Computed properties of Na3VP2Cl2 (Fmm2)

The starting structure is that of Ag3VO4 (I-42m), with O replaced by equal parts of P and Cl and Ag replaced by Na in one ordered arrangement.

How was it computed?
PBE: plane-wave DFT (VASP), gave the structure
PET-OMat-S: machine-learned potential, relaxed for itself
r2SCAN: meta-GGA DFT (GPAW), at the PBE geometry

Computing times, on virtual CPUs of a shared server
Method | k-points | One run
PBE (VASP) | 7×7×7 | not given
r2SCAN (GPAW) | 7×7×7 | 5.5 min on 6 CPUs
PET-OMat-S | n/a | under 1 s on 1 CPU
One run is the wall time to compute the 8-atom cell from scratch, at fixed geometry with those k-points, plus any analysis of its bands, orbitals and charges, which differs between methods.

A machine-learned potential finds that this structure, once disturbed, distorts and gains at least 48 meV per atom. The formation energy's elemental references include orthorhombic P.

Where are the atoms?
The crystal is orthorhombic (Fmm2). Its primitive cell in POSCAR format:
Na3VP2Cl2
1.0
0 4.447 5.9783
4.3329 0 5.9783
4.3329 4.447 0
Na P Cl V
3 2 2 1
Direct
0.2499 0.2499 0.2501
0.5011 0.5011 0.4989
0.7499 0.7499 0.7501
0.3083 0.9041 0.6917
0.9041 0.3083 0.0959
0.6755 0.1074 0.8926
0.1074 0.6755 0.3245
0.0038 0.0038 0.9962

Na has 2 Cl at 2.77 to 2.85 and 2 P at 2.84 to 2.87 Å; V has 2 Cl at 2.34 and 2 P at 2.14 Å.

What does the calculation predict?
Property | PBE | PET-OMat-S | r2SCAN
Band gap (eV) | 0.62 | n/a | 0.83
Formation energy (eV/atom) | −0.728 | −0.788 | n/a
Volume per atom (Å³) | 28.80 | 28.71 | n/a
Harmonic-mean hole mass (m_e) | 1.17 | n/a | 1.29

In PBE the gap is nearly direct; the valence edge is mainly P p; the conduction edge is mainly V d.

What is known of its stability?
At 0 K, PET-OMat-S finds almost no stiffness against one strain.